Hf6MoWCo4 (I4/mmm)

Hf6MoWCo4 was modelled from Ti3WCo2 (P4/mmm) by replacing 50% of the W by Mo in an ordered pattern, then replacing Ti by Al, then replacing Al by Hf.

Method
We optimised the atoms and lattice with plane-wave r2SCAN in our DFT code, keeping the symmetry. For comparison we relaxed it with the hybrid HSE06 (our DFT code), PBEsol (our DFT code) and the machine-learned potential PET-OMat-S.

Computing times, on virtual CPUs of a shared AMD EPYC server
Method | k-points | One run
r2SCAN (our DFT code) | 8×8×8 | 89 s on 2 CPUs
PBEsol (our DFT code) | 8×8×8 | 1.7 min on 1 CPU
MS2 (VASP) | 8×8×8 | not given
HSE06 (our DFT code) | 8×8×8 | 2.3 min on 16 CPUs
PET-OMat-S | n/a | under 1 s on 1 CPU
One run is the wall time to compute the 12-atom cell from scratch, at fixed geometry with those k-points, plus any analysis of its bands, orbitals and charges, which differs between methods.

The properties listed below are for a state with no moment on Co. HSE06 tends to make a metal's bands too wide and its moments too large, so a GGA is often nearer to measurement. The density of states is a broadened average over interpolated bands, and can be 20% or more from the value at the Fermi level itself.

Structure
data_Hf6MoWCo4
_symmetry_space_group_name_H-M 'I4/mmm'
_symmetry_Int_Tables_number 139
_cell_length_a 4.54
_cell_length_b 4.54
_cell_length_c 19.055
_cell_angle_alpha 90
_cell_angle_beta 90
_cell_angle_gamma 90
loop_
_atom_site_label
_atom_site_fract_x
_atom_site_fract_y
_atom_site_fract_z
Hf1 0 0.5 0.25
Hf2 0 0.5 0.0879
Co1 0 0 0.327
Co2 0 0 0.1732
Mo1 0 0 0.5
W1 0 0 0

Properties
Property | r2SCAN | HSE06 | PBEsol | PET-OMat-S
Formation energy (eV/atom) | −0.152 | −0.015 | −0.241 | −0.255
Volume per atom (Å³) | 16.37 | 16.46 | 16.01 | 16.59
Bulk modulus (GPa) | n/a | n/a | 177 | 158
Density of states within 0.4 eV of E_F (states/eV per atom) | 0.80 | 0.58 | 0.85 | n/a
Shear modulus (GPa) | n/a | n/a | 61 | 58
Debye temperature from elasticity (K) | n/a | n/a | 279 | 274
Highest phonon at Γ (cm⁻¹) | 206 | n/a | 204 | 202

It has no band gap in r2SCAN. It has none in HSE06 either.

Stability
At 0 K, r2SCAN finds no imaginary vibration at the zone centre.